Relaxed structures: CdZnTe2

The amount of In in CdZnTe2 was varied, by putting it in place of one Cd atom (site 2 of 3) in cells of 48 and 24 atoms. In each cell the atoms and the lattice relaxed.

In substituting for Cd (site 2 of 3) in CdZnTe2 (P3m1), 8.33% In, spin-polarized, relaxed in PBEsol:
{"group": "P3m1", "cell": {"a": 8.867, "c": 22.011}, "sites": [["Cd", "1c", "2/3", "1/3", 0.1532], ["Cd", "1c", "2/3", "1/3", 0.5089], ["Cd", "3d", 0.1674, 0.3348, 0.1533], ["Cd", "3d", 0.1676, 0.3352, 0.5106], ["Cd", "3d", 0.5023, 0.0047, 0.3293], ["In", "1a", 0, 0, 0.3342], ["Te", "1a", 0, 0, 0.2029], ["Te", "1a", 0, 0, 0.5569], ["Te", "1a", 0, 0, 0.8702], ["Te", "1c", "2/3", "1/3", 0.0265], ["Te", "1c", "2/3", "1/3", 0.3812], ["Te", "1c", "2/3", "1/3", 0.7141], ["Te", "3d", 0.0002, 0.5001, 0.8701], ["Te", "3d", 0.1666, 0.3331, 0.7137], ["Te", "3d", 0.1667, 0.3334, 0.0267], ["Te", "3d", 0.1718, 0.3437, 0.3823], ["Te", "3d", 0.5002, 0.0004, 0.2032], ["Te", "3d", 0.5007, 0.0015, 0.5581], ["Zn", "1a", 0, 0, 0.6778], ["Zn", "1a", 0, 0, 0.99], ["Zn", "1c", "2/3", "1/3", 0.8345], ["Zn", "3d", 0, 0.5, 0.9899], ["Zn", "3d", 0.1665, 0.3331, 0.8341], ["Zn", "3d", 0.5001, 0.0002, 0.6786]]}

In substituting for Cd (site 2 of 3) in CdZnTe2 (P3m1), 16.7% In, spin-polarized, relaxed in PBEsol:
24
Lattice="-4.4193 0 0 2.2096 3.8272 0 0 0 -44.5893" pbc="T T T"
Zn 0 2.551 -44.182
Te 0 2.551 -41.54
Zn -2.21 1.276 -40.718
Te -2.21 1.276 -38.076
Zn 0 2.551 -37.263
Te 0 2.551 -34.63
Cd -2.21 1.276 -33.552
Te -2.21 1.276 -30.761
Cd 0 2.551 -29.684
Te 0 2.551 -26.892
Cd -2.21 1.276 -25.81
Te -2.21 1.276 -23.009
Zn 0 2.551 -22.193
Te 0 2.551 -19.551
Zn -2.21 1.276 -18.728
Te -2.21 1.276 -16.086
Zn 0 2.551 -15.278
Te 0 2.551 -12.641
Cd -2.21 1.276 -11.567
Te -2.21 1.276 -8.743
In 0 2.551 -7.346
Te 0 2.551 -4.345
Cd -2.21 1.276 -3.214
Te -2.21 1.276 -0.409
